Relaxed structures: FeSb2O6

The Fe and Sb atoms of FeSb2O6 were arranged in different patterns on the sites that they share. All patterns used one cell of 18 atoms with 6 of these sites, and the atoms and the lattice relaxed.

FeSb2O6 (P-31m), P-31m order with 67% unlike pairs, spin-polarized, relaxed in r2SCAN (VASP):
{"group": "P-31m", "cell": {"a": 5.203, "c": 4.498}, "sites": [["Fe", "1a", 0, 0, 0], ["O", "6k", 0, 0.3498, 0.2632], ["Sb", "2d", "1/3", "2/3", 0.5]]}

FeSb2O6 (P-31m), P-31m order with 67% unlike pairs, spin-polarized, relaxed in PBEsol (VASP):
{"group": "P-31m", "cell": {"a": 5.217, "c": 4.451}, "sites": [["Fe", "1a", 0, 0, 0], ["O", "6k", 0, 0.3452, 0.7418], ["Sb", "2d", "1/3", "2/3", 0.5]]}

FeSb2O6 (P-31c), spin-polarized, relaxed in PBEsol (VASP):
{"group": "P-31c", "cell": {"a": 5.135, "c": 9.012}, "sites": [["Fe", "2c", "1/3", "2/3", 0.25], ["O", "12i", 0.0012, 0.3411, 0.6288], ["Sb", "2b", 0, 0, 0], ["Sb", "2d", "1/3", "2/3", 0.75]]}

FeSb2O6 (P312), spin-polarized, relaxed in r2SCAN (VASP):
{"group": "P312", "cell": {"a": 5.124, "c": 4.492}, "sites": [["Fe", "1d", "1/3", "2/3", 0.5], ["O", "6l", 0.3395, 0.0052, 0.2571], ["Sb", "1a", 0, 0, 0], ["Sb", "1f", "2/3", "1/3", 0.5]]}

FeSb2O6 (P312), spin-polarized, relaxed in PBEsol (VASP):
{"group": "P312", "cell": {"a": 5.132, "c": 4.517}, "sites": [["Fe", "1d", "1/3", "2/3", 0.5], ["O", "6l", 0.3409, 0.0006, 0.2581], ["Sb", "1a", 0, 0, 0], ["Sb", "1f", "2/3", "1/3", 0.5]]}

FeSb2O6 (P-31m), P-31m order with 33% unlike pairs, spin-polarized, unstable to distortion according to a learned potential, relaxed in r2SCAN (VASP):
{"group": "P-31m", "cell": {"a": 5.182, "c": 9.407}, "sites": [["Fe", "2c", "1/3", "2/3", 0], ["O", "6k", 0, 0.3399, 0.8853], ["O", "6k", 0, 0.3591, 0.3844], ["Sb", "2d", "1/3", "2/3", 0.5], ["Sb", "2e", 0, 0, 0.2121]]}

FeSb2O6 (P-31m), P-31m order with 33% unlike pairs, spin-polarized, unstable to distortion according to a learned potential, relaxed in PBEsol (VASP) (doubtful):
{"group": "P-31m", "cell": {"a": 5.112, "c": 9.614}, "sites": [["Fe", "2c", "1/3", "2/3", 0], ["O", "6k", 0, 0.3604, 0.3828], ["O", "6k", 0, 0.3665, 0.8983], ["Sb", "2d", "1/3", "2/3", 0.5], ["Sb", "2e", 0, 0, 0.2111]]}
